Relaxed structures: Ti3VCrN5

Biaxial strain was applied to Ti3VCrN5 in the (0001) plane. Positive strain is tensile. The atoms and the rest of the lattice relaxed, so that the only stress is the imposed one.

Ti3VCrN5 (R3m), spin-polarized, relaxed in r2SCAN (doubtful):
{"group": "R3m", "cell": {"a": 2.983, "c": 36.053}, "sites": [["Cr", "3a", 0, 0, 0.8007], ["N", "3a", 0, 0, 0.1014], ["N", "3a", 0, 0, 0.2994], ["N", "3a", 0, 0, 0.4992], ["N", "3a", 0, 0, 0.7003], ["N", "3a", 0, 0, 0.8997], ["Ti", "3a", 0, 0, 0.2003], ["Ti", "3a", 0, 0, 0.4002], ["Ti", "3a", 0, 0, 0], ["V", "3a", 0, 0, 0.5988]]}

Ti3VCrN5 (R3m), spin-polarized, relaxed in HSE06 (doubtful):
{"group": "R3m", "cell": {"a": 2.971, "c": 36.119}, "sites": [["Cr", "3a", 0, 0, 0.8006], ["N", "3a", 0, 0, 0.1013], ["N", "3a", 0, 0, 0.2998], ["N", "3a", 0, 0, 0.4991], ["N", "3a", 0, 0, 0.7004], ["N", "3a", 0, 0, 0.8994], ["Ti", "3a", 0, 0, 0.0011], ["Ti", "3a", 0, 0, 0.1999], ["Ti", "3a", 0, 0, 0.3996], ["V", "3a", 0, 0, 0.599]]}

Ti3VCrN5 (R3m), -1% biaxial strain in the (0001) plane, spin-polarized, relaxed in PBEsol:
{"group": "R3m", "cell": {"a": 2.924, "c": 35.745}, "sites": [["Cr", "3a", 0, 0, 0.8002], ["N", "3a", 0, 0, 0.1023], ["N", "3a", 0, 0, 0.2988], ["N", "3a", 0, 0, 0.4988], ["N", "3a", 0, 0, 0.7005], ["N", "3a", 0, 0, 0.8998], ["Ti", "3a", 0, 0, 0.1994], ["Ti", "3a", 0, 0, 0.4016], ["Ti", "3a", 0, 0, 0.9993], ["V", "3a", 0, 0, 0.5993]]}

Ti3VCrN5 (R3m), -1% biaxial strain in the (0001) plane, spin-polarized, relaxed in r2SCAN (doubtful):
{"group": "R3m", "cell": {"a": 2.954, "c": 36.285}, "sites": [["Cr", "3a", 0, 0, 0.8007], ["N", "3a", 0, 0, 0.1014], ["N", "3a", 0, 0, 0.2993], ["N", "3a", 0, 0, 0.4993], ["N", "3a", 0, 0, 0.7003], ["N", "3a", 0, 0, 0.8998], ["Ti", "3a", 0, 0, 0.2003], ["Ti", "3a", 0, 0, 0.4002], ["Ti", "3a", 0, 0, 0.9999], ["V", "3a", 0, 0, 0.5988]]}

Ti3VCrN5 (R3m), -1% biaxial strain in the (0001) plane, spin-polarized, relaxed in HSE06 (doubtful):
{"group": "R3m", "cell": {"a": 2.941, "c": 36.35}, "sites": [["Cr", "3a", 0, 0, 0.8005], ["N", "3a", 0, 0, 0.1012], ["N", "3a", 0, 0, 0.2998], ["N", "3a", 0, 0, 0.4991], ["N", "3a", 0, 0, 0.7004], ["N", "3a", 0, 0, 0.8994], ["Ti", "3a", 0, 0, 0.001], ["Ti", "3a", 0, 0, 0.1999], ["Ti", "3a", 0, 0, 0.3996], ["V", "3a", 0, 0, 0.599]]}

Ti3VCrN5 (R3m), +1% biaxial strain in the (0001) plane, spin-polarized, relaxed in PBEsol:
{"group": "R3m", "cell": {"a": 2.983, "c": 35.164}, "sites": [["Cr", "3a", 0, 0, 0.2001], ["N", "3a", 0, 0, 0.1003], ["N", "3a", 0, 0, 0.2994], ["N", "3a", 0, 0, 0.5012], ["N", "3a", 0, 0, 0.7013], ["N", "3a", 0, 0, 0.8976], ["Ti", "3a", 0, 0, 0.001], ["Ti", "3a", 0, 0, 0.598], ["Ti", "3a", 0, 0, 0.8007], ["V", "3a", 0, 0, 0.4006]]}

Ti3VCrN5 (R3m), +1% biaxial strain in the (0001) plane, spin-polarized, relaxed in r2SCAN (doubtful):
{"group": "R3m", "cell": {"a": 3.013, "c": 35.821}, "sites": [["Cr", "3a", 0, 0, 0.1993], ["N", "3a", 0, 0, 0.1003], ["N", "3a", 0, 0, 0.2997], ["N", "3a", 0, 0, 0.5008], ["N", "3a", 0, 0, 0.7005], ["N", "3a", 0, 0, 0.8986], ["Ti", "3a", 0, 0, 0.0001], ["Ti", "3a", 0, 0, 0.5998], ["Ti", "3a", 0, 0, 0.7997], ["V", "3a", 0, 0, 0.4013]]}

Ti3VCrN5 (R3m), +2% biaxial strain in the (0001) plane, spin-polarized, relaxed in PBEsol:
{"group": "R3m", "cell": {"a": 3.013, "c": 34.883}, "sites": [["Cr", "3a", 0, 0, 0.2001], ["N", "3a", 0, 0, 0.1003], ["N", "3a", 0, 0, 0.2994], ["N", "3a", 0, 0, 0.5012], ["N", "3a", 0, 0, 0.7013], ["N", "3a", 0, 0, 0.8976], ["Ti", "3a", 0, 0, 0.0012], ["Ti", "3a", 0, 0, 0.5977], ["Ti", "3a", 0, 0, 0.8007], ["V", "3a", 0, 0, 0.4005]]}

Ti3VCrN5 (R3m), +2% biaxial strain in the (0001) plane, spin-polarized, relaxed in r2SCAN (doubtful):
{"group": "R3m", "cell": {"a": 3.043, "c": 35.585}, "sites": [["Cr", "3a", 0, 0, 0.8008], ["N", "3a", 0, 0, 0.1014], ["N", "3a", 0, 0, 0.2996], ["N", "3a", 0, 0, 0.4991], ["N", "3a", 0, 0, 0.7003], ["N", "3a", 0, 0, 0.8996], ["Ti", "3a", 0, 0, 0.2003], ["Ti", "3a", 0, 0, 0.4002], ["Ti", "3a", 0, 0, 0.9999], ["V", "3a", 0, 0, 0.5988]]}

Ti3VCrN5 (R3m), +2% biaxial strain in the (0001) plane, spin-polarized, relaxed in HSE06 (doubtful):
{"group": "R3m", "cell": {"a": 3.03, "c": 35.678}, "sites": [["Cr", "3a", 0, 0, 0.8006], ["N", "3a", 0, 0, 0.1013], ["N", "3a", 0, 0, 0.2997], ["N", "3a", 0, 0, 0.4991], ["N", "3a", 0, 0, 0.7004], ["N", "3a", 0, 0, 0.8994], ["Ti", "3a", 0, 0, 0.0011], ["Ti", "3a", 0, 0, 0.1998], ["Ti", "3a", 0, 0, 0.3995], ["V", "3a", 0, 0, 0.599]]}

Ti3VCrN5 (R3m), +2% biaxial strain in the (0001) plane, other dimensions held, spin-polarized, relaxed in PBEsol:
{"group": "R3m", "cell": {"a": 3.013, "c": 35.451}, "sites": [["Cr", "3a", 0, 0, 0.2001], ["N", "3a", 0, 0, 0.1002], ["N", "3a", 0, 0, 0.2995], ["N", "3a", 0, 0, 0.5011], ["N", "3a", 0, 0, 0.7012], ["N", "3a", 0, 0, 0.8977], ["Ti", "3a", 0, 0, 0.001], ["Ti", "3a", 0, 0, 0.5981], ["Ti", "3a", 0, 0, 0.8005], ["V", "3a", 0, 0, 0.4007]]}

Ti3VCrN5 (R3m), +2% biaxial strain in the (0001) plane, other dimensions held, spin-polarized, relaxed in r2SCAN (doubtful):
{"group": "R3m", "cell": {"a": 3.043, "c": 36.054}, "sites": [["Cr", "3a", 0, 0, 0.8007], ["N", "3a", 0, 0, 0.1013], ["N", "3a", 0, 0, 0.2997], ["N", "3a", 0, 0, 0.4992], ["N", "3a", 0, 0, 0.7003], ["N", "3a", 0, 0, 0.8996], ["Ti", "3a", 0, 0, 0.2004], ["Ti", "3a", 0, 0, 0.4001], ["Ti", "3a", 0, 0, 0], ["V", "3a", 0, 0, 0.5987]]}

Ti3VCrN5 (R3m), +2% biaxial strain in the (0001) plane, other dimensions held, spin-polarized, relaxed in HSE06 (doubtful):
{"group": "R3m", "cell": {"a": 3.03, "c": 36.119}, "sites": [["Cr", "3a", 0, 0, 0.8006], ["N", "3a", 0, 0, 0.1012], ["N", "3a", 0, 0, 0.2998], ["N", "3a", 0, 0, 0.4991], ["N", "3a", 0, 0, 0.7004], ["N", "3a", 0, 0, 0.8994], ["Ti", "3a", 0, 0, 0.0012], ["Ti", "3a", 0, 0, 0.1999], ["Ti", "3a", 0, 0, 0.3994], ["V", "3a", 0, 0, 0.599]]}
